Crystal record: IrAgCu2 (P4/mmm)

IrAgCu2 was built from NiAgCu2 (P4/mmm; itself made from Cu by substitution) by replacing Ni by Ir.

Method
PBEsol: plane-wave DFT, gave the structure
MACE-MPA-0: machine-learned potential, relaxed for itself

Computing times, on virtual CPUs of a shared Intel Xeon (Granite Rapids) server
Method | k-points | One run
PBEsol | 10×10×11 | 44 s on 1 CPU
r2SCAN | 10×10×11 | 51 s on 1 CPU
MACE-MPA-0 | n/a | under 1 s on 1 CPU
One run is the wall time to compute the 4-atom cell from scratch, at fixed geometry with those k-points, plus any analysis of its bands, orbitals and charges, which differs between methods.

The cell's proportions changed by 51% as it relaxed. A machine-learned potential finds that this structure, once disturbed, distorts and gains at least 11 meV per atom. The plasma energy is the unscreened one, from the bands' slopes on the Fermi surface, which was sampled on a fine grid of its own, and not on the k-mesh. It is not the plasmon's energy, which is shifted by transitions between bands. Among metals that have been measured, Drude fits to optical data mostly come within 10% of such values for simple and noble metals. They are up to about 40% lower for transition metals and their compounds, and lower still for strongly correlated ones. The mean over directions is a root mean square. Spin-orbit coupling can matter with Ir: in tests on metals with 5d elements, it lowered the plasma energy by 5% typically and 17% at most. The product ρλ of resistivity and mean free path follows from the Fermi surface alone, which was sampled on a fine grid of its own, and not on the k-mesh. It assumes one mean free path λ for all electrons, and gives neither ρ nor λ by itself. The smaller it is, the less resistivity a thin film's or wire's surfaces add. As a guide to real films it is rough: among metals that have been measured, fits to resistivity against thickness match it for some, and are larger for most, at times tenfold. The mean over directions is a harmonic one. Spin-orbit coupling can matter with Ir: in tests on W and Pt, it raised ρλ by 10 to 25%.

Structure
{"space_group": "P4/mmm (No. 123)", "abc_angstrom": [4.362, 4.362, 2.787], "angles": [90, 90, 90], "sites": [["Ir", "1a", 0, 0, 0], ["Cu", "2e", 0, 0.5, 0.5], ["Ag", "1c", 0.5, 0.5, 0]]}

Stability
At 0 K, PBEsol finds almost no stiffness against one strain. In PBEsol it is unstable against its elements.

Properties
Method | Formation energy (eV/atom) | Volume per atom (Å³) | Drude plasma energy (mean over directions), in eV | Resistivity times mean free path, ρλ (mean over directions), in 10⁻¹⁶ Ω m²
PBEsol | 0.181 | 13.26 | 6.18 | 7.64
MACE-MPA-0 | 0.176 | 14.01 | n/a | n/a

It has no band gap in PBEsol, and the states at the Fermi level are mainly Ir d and Cu d.